Relaxed structures: SiO2

The amount of Na in SiO2 was varied, by putting it in place of one Si atom in cells of 48, 24 and 12 atoms. In each cell the atoms and the lattice relaxed.

SiO2 (P42/mnm), relaxed in r2SCAN50:
{"group": "P4_2/mnm", "cell": {"a": 4.127, "c": 2.635}, "sites": [["O", "4f", 0.1944, 0.8056, 0.5], ["Si", "2a", 0, 0, 0]]}

Na substituting for Si in SiO2 (P42/mnm), 6.25% Na, spin-polarized, relaxed in r2SCAN:
{"group": "Fmmm", "cell": {"a": 10.791, "b": 11.872, "c": 12.031}, "sites": [["Na", "4a", 0, 0, 0], ["O", "8i", 0, 0, 0.1683], ["O", "8i", 0, 0, 0.3542], ["O", "16j", 0.25, 0.25, 0.0986], ["O", "16m", 0, 0.247, 0.0964], ["O", "16n", 0.2498, 0, 0.154], ["O", "16o", 0.1229, 0.0978, 0.5], ["O", "16o", 0.1472, 0.1072, 0], ["O", "32p", 0.1255, 0.154, 0.2523], ["Si", "4b", 0, 0, 0.5], ["Si", "8c", 0, 0.25, 0.25], ["Si", "8f", 0.25, 0.25, 0.25], ["Si", "8g", 0.2484, 0, 0.5], ["Si", "16n", 0.1233, 0, 0.253], ["Si", "16o", 0.1247, 0.2498, 0.5]]}

Na substituting for Si in SiO2 (P42/mnm), 6.25% Na, spin-polarized, relaxed in PBEsol:
{"group": "Fmmm", "cell": {"a": 10.827, "b": 11.898, "c": 12.057}, "sites": [["Na", "4a", 0, 0, 0], ["O", "8i", 0, 0, 0.1683], ["O", "8i", 0, 0, 0.3542], ["O", "16j", 0.25, 0.25, 0.0989], ["O", "16m", 0, 0.247, 0.0965], ["O", "16n", 0.2498, 0, 0.1542], ["O", "16o", 0.123, 0.0979, 0.5], ["O", "16o", 0.1468, 0.1067, 0], ["O", "32p", 0.1254, 0.1539, 0.2523], ["Si", "4b", 0, 0, 0.5], ["Si", "8c", 0, 0.25, 0.25], ["Si", "8f", 0.25, 0.25, 0.25], ["Si", "8g", 0.249, 0, 0.5], ["Si", "16n", 0.1234, 0, 0.2531], ["Si", "16o", 0.1252, 0.2494, 0]]}

Na substituting for Si in SiO2 (P42/mnm), 6.25% Na, spin-polarized, relaxed in r2SCAN50 (doubtful):
{"group": "Fmmm", "cell": {"a": 10.641, "b": 11.799, "c": 11.826}, "sites": [["Na", "4a", 0, 0, 0], ["O", "8i", 0, 0, 0.1678], ["O", "8i", 0, 0, 0.3546], ["O", "16j", 0.25, 0.25, 0.0976], ["O", "16m", 0, 0.2468, 0.0957], ["O", "16n", 0.2493, 0, 0.1525], ["O", "16o", 0.1225, 0.0972, 0.5], ["O", "16o", 0.1463, 0.1063, 0], ["O", "32p", 0.1255, 0.154, 0.2525], ["Si", "4b", 0, 0, 0.5], ["Si", "8c", 0, 0.25, 0.25], ["Si", "8f", 0.25, 0.25, 0.25], ["Si", "8g", 0.2439, 0, 0.5], ["Si", "16n", 0.1227, 0, 0.253], ["Si", "16o", 0.1255, 0.2454, 0.5]]}

Na substituting for Si in SiO2 (P42/mnm), 12.5% Na, spin-polarized, relaxed in r2SCAN:
{"group": "Immm", "cell": {"a": 5.928, "b": 6.08, "c": 11.011}, "sites": [["Na", "2a", 0, 0, 0], ["O", "4g", 0, 0.3341, 0], ["O", "4h", 0, 0.31, 0.5], ["O", "8l", 0, 0.3032, 0.2457], ["O", "8m", 0.191, 0, 0.3764], ["O", "8m", 0.2133, 0, 0.1465], ["Si", "2c", 0, 0, 0.5], ["Si", "4i", 0, 0, 0.2508], ["Si", "4j", 0, 0.5, 0.1278], ["Si", "4j", 0, 0.5, 0.3731]]}

Na substituting for Si in SiO2 (P42/mnm), 12.5% Na, spin-polarized, relaxed in PBEsol (doubtful):
{"group": "Immm", "cell": {"a": 5.947, "b": 6.094, "c": 11.025}, "sites": [["Na", "2a", 0, 0, 0], ["O", "4g", 0, 0.3321, 0], ["O", "4h", 0, 0.31, 0.5], ["O", "8l", 0, 0.3032, 0.2458], ["O", "8m", 0.191, 0, 0.3764], ["O", "8m", 0.2132, 0, 0.1464], ["Si", "2c", 0, 0, 0.5], ["Si", "4i", 0, 0, 0.2503], ["Si", "4j", 0, 0.5, 0.1268], ["Si", "4j", 0, 0.5, 0.3725]]}

Na substituting for Si in SiO2 (P42/mnm), 25% Na, spin-polarized, relaxed in r2SCAN:
12
Lattice="-0.4247 -4.5321 -2.8089 -4.5321 -0.4247 -2.8089 0.4247 4.5321 -2.8089" pbc="T T T"
O -3.7 -1.324 -6.778
O -2.734 1.352 -5.612
O -3.7 -1.324 -4.447
Si -2.452 -2.474 -4.222
Si -2.028 2.058 -4.194
O -0.878 0.811 -3.969
O -1.528 -1.549 -2.803
Na -4.372 -0.286 -2.803
Si -0.315 -0.337 -2.803
O -2.858 1.227 -2.803
O -1.171 2.915 -2.803
O -0.878 0.811 -1.638

Na substituting for Si in SiO2 (P42/mnm), 25% Na, spin-polarized, relaxed in PBEsol:
12
Lattice="-0.5121 -4.6427 -2.7764 -4.6427 -0.5121 -2.7764 0.5121 4.6427 -2.7764" pbc="T T T"
O -3.858 -1.445 -6.719
O -2.737 1.372 -5.547
O -3.858 -1.445 -4.376
Si -2.542 -2.564 -4.194
Si -2.03 2.079 -4.124
O -0.911 0.763 -3.942
O -1.604 -1.626 -2.771
Si -0.384 -0.406 -2.771
Na -4.318 -0.209 -2.771
O -2.855 1.254 -2.771
O -1.181 2.928 -2.771
O -0.911 0.763 -1.599
